Relaxed structures: Na2HgF4

Films of Na2HgF4 with (010) faces were cut to different thicknesses. Each has the bulk's composition, and bare surfaces. Indices refer to the conventional cell of the ordered crystal (C2/m). The in-plane lattice was held at the bulk's, and all atoms relaxed.

Na2HgF4 (C2/m), relaxed in r2SCAN (VASP):
{"group": "C2/m", "cell": {"a": 12.201, "b": 3.351, "c": 5.663, "beta": 116.85}, "sites": [["F", "4i", 0.1292, 0, 0.8379], ["F", "4i", 0.1476, 0.5, 0.2828], ["Hg", "2a", 0, 0, 0], ["Na", "4i", 0.2135, 0.5, 0.7192]]}

The (010) surface of Na2HgF4 (C2/m), 5.1 Å film, relaxed in r2SCAN (VASP):
21
Lattice="10.887 0.0049 0 -0.0811 5.6601 0 0 0 16.3824" pbc="T T F"
F 3.839 1.557 6.324
F 6.967 4.108 6.324
Hg 5.403 2.833 6.502
Na 8.708 2.672 6.581
Na 2.098 2.993 6.581
F 9.268 0.648 6.662
F 1.538 5.017 6.662
Hg 0 0 8.191
Na 3.019 0.217 8.191
F 6.832 1.844 8.191
F 1.403 1.851 8.191
F 3.974 3.821 8.191
F 9.403 3.814 8.191
Na 7.787 5.448 8.191
F 9.268 0.648 9.721
F 1.538 5.017 9.721
Na 8.708 2.672 9.801
Na 2.098 2.993 9.801
Hg 5.403 2.833 9.88
F 3.839 1.557 10.059
F 6.967 4.108 10.059

The (010) surface of Na2HgF4 (C2/m), 5.1 Å film, relaxed in PBEsol (GPAW):
21
Lattice="10.8225 0.0217 0 -0.0719 5.7459 0 0 0 16.3824" pbc="T T F"
F 3.802 1.631 6.275
F 6.949 4.137 6.275
Hg 5.375 2.884 6.493
Na 8.711 2.732 6.562
Na 2.039 3.035 6.562
F 9.236 0.689 6.658
F 1.514 5.079 6.658
Hg 0 0 8.191
Na 3.009 0.212 8.191
F 1.386 1.864 8.191
F 6.738 1.87 8.191
F 4.012 3.898 8.191
F 9.365 3.903 8.191
Na 7.742 5.555 8.191
F 9.236 0.689 9.724
F 1.514 5.079 9.724
Na 8.711 2.732 9.821
Na 2.039 3.035 9.821
Hg 5.375 2.884 9.89
F 3.802 1.631 10.107
F 6.949 4.137 10.107

The (010) surface of Na2HgF4 (C2/m), 6.8 Å film, relaxed in r2SCAN (VASP):
28
Lattice="10.887 0.0049 0 -0.0811 5.6601 0 0 0 18.0737" pbc="T T F"
F 3.886 1.478 6.36
F 6.92 4.187 6.36
F 9.249 0.767 6.613
F 1.556 4.898 6.613
Hg 5.403 2.833 6.694
Na 8.617 2.782 6.757
Na 2.189 2.883 6.757
Hg 0 0 7.969
Na 3.107 0.084 8.061
Na 7.698 5.581 8.061
F 6.973 1.999 8.233
F 3.833 3.666 8.233
F 1.387 1.684 8.327
F 9.419 3.981 8.327
F 4.016 1.148 9.747
F 6.79 4.517 9.747
F 9.317 0.839 9.841
F 1.489 4.826 9.841
Na 2.295 2.748 10.013
Na 8.51 2.917 10.013
Hg 5.403 2.833 10.105
Na 7.673 0.056 11.316
Na 3.133 5.609 11.316
Hg 0 0 11.379
F 7.04 2.07 11.46
F 3.765 3.595 11.46
F 1.517 1.354 11.714
F 9.289 4.311 11.714

The (010) surface of Na2HgF4 (C2/m), 6.8 Å film, relaxed in PBEsol (GPAW):
28
Lattice="10.8225 0.0217 0 -0.0719 5.7459 0 0 0 18.0737" pbc="T T F"
F 3.824 1.574 6.207
F 6.927 4.194 6.207
Hg 5.375 2.884 6.537
F 9.251 0.786 6.655
F 1.5 4.982 6.655
Na 8.625 2.813 6.783
Na 2.126 2.955 6.783
Na 3.158 0.133 7.946
Na 7.593 5.635 7.946
Hg 0 0 8.087
F 6.853 1.994 8.114
F 3.898 3.774 8.114
F 1.397 1.694 8.369
F 9.354 4.074 8.369
F 3.979 1.19 9.705
F 6.772 4.578 9.705
F 9.345 0.912 9.96
Hg 5.375 2.884 9.987
F 1.406 4.856 9.96
Na 2.217 2.751 10.127
Na 8.533 3.017 10.127
Na 7.573 0.093 11.291
Na 3.177 5.675 11.291
F 6.947 2.12 11.418
F 3.804 3.648 11.418
Hg 0 0 11.537
F 1.552 1.31 11.867
F 9.199 4.458 11.867

The (010) surface of Na2HgF4 (C2/m), 8.5 Å film, relaxed in r2SCAN (VASP):
35
Lattice="10.887 0.0049 0 -0.0811 5.6601 0 0 0 19.7649" pbc="T T F"
F 3.883 1.496 6.324
F 6.922 4.169 6.324
Hg 5.403 2.833 6.548
F 9.267 0.718 6.672
Na 8.644 2.73 6.658
Na 2.161 2.935 6.658
F 1.539 4.947 6.672
Hg 0 0 8.121
Na 3.051 0.152 8.152
F 1.398 1.76 8.234
F 6.952 1.949 8.162
F 3.854 3.717 8.162
F 9.408 3.905 8.234
Na 7.755 5.513 8.152
F 9.297 0.667 9.882
F 3.999 1.244 9.882
Na 8.586 2.746 9.882
Hg 5.403 2.833 9.882
Na 2.22 2.919 9.882
F 6.807 4.421 9.882
F 1.508 4.998 9.882
F 1.398 1.76 11.531
F 9.408 3.905 11.531
Hg 0 0 11.644
Na 3.051 0.152 11.613
F 6.952 1.949 11.603
F 3.854 3.717 11.603
Na 7.755 5.513 11.613
F 9.267 0.718 13.093
Na 8.644 2.73 13.107
Na 2.161 2.935 13.107
F 1.539 4.947 13.093
Hg 5.403 2.833 13.217
F 3.883 1.496 13.441
F 6.922 4.169 13.441

The (010) surface of Na2HgF4 (C2/m), 8.5 Å film, relaxed in PBEsol (GPAW):
35
Lattice="10.8225 0.0217 0 -0.0719 5.7459 0 0 0 19.7649" pbc="T T F"
F 3.861 1.551 6.243
F 6.889 4.217 6.243
Hg 5.375 2.884 6.512
Na 8.633 2.801 6.616
Na 2.117 2.967 6.616
F 9.231 0.77 6.671
F 1.52 4.998 6.671
Hg 0 0 8.118
Na 3.066 0.148 8.122
F 6.875 1.999 8.135
F 3.875 3.769 8.135
Na 7.684 5.62 8.122
F 1.39 1.763 8.204
F 9.36 4.004 8.204
F 9.266 0.703 9.882
F 3.984 1.282 9.882
Na 8.586 2.822 9.882
Na 2.164 2.946 9.882
Hg 5.375 2.884 9.882
F 6.767 4.486 9.882
F 1.485 5.065 9.882
Hg 0 0 11.646
Na 3.066 0.148 11.643
F 1.39 1.763 11.561
F 6.875 1.999 11.63
F 3.875 3.769 11.63
F 9.36 4.004 11.561
Na 7.684 5.62 11.643
F 9.231 0.77 13.094
Na 8.633 2.801 13.148
Na 2.117 2.967 13.148
F 1.52 4.998 13.094
Hg 5.375 2.884 13.253
F 3.861 1.551 13.522
F 6.889 4.217 13.522
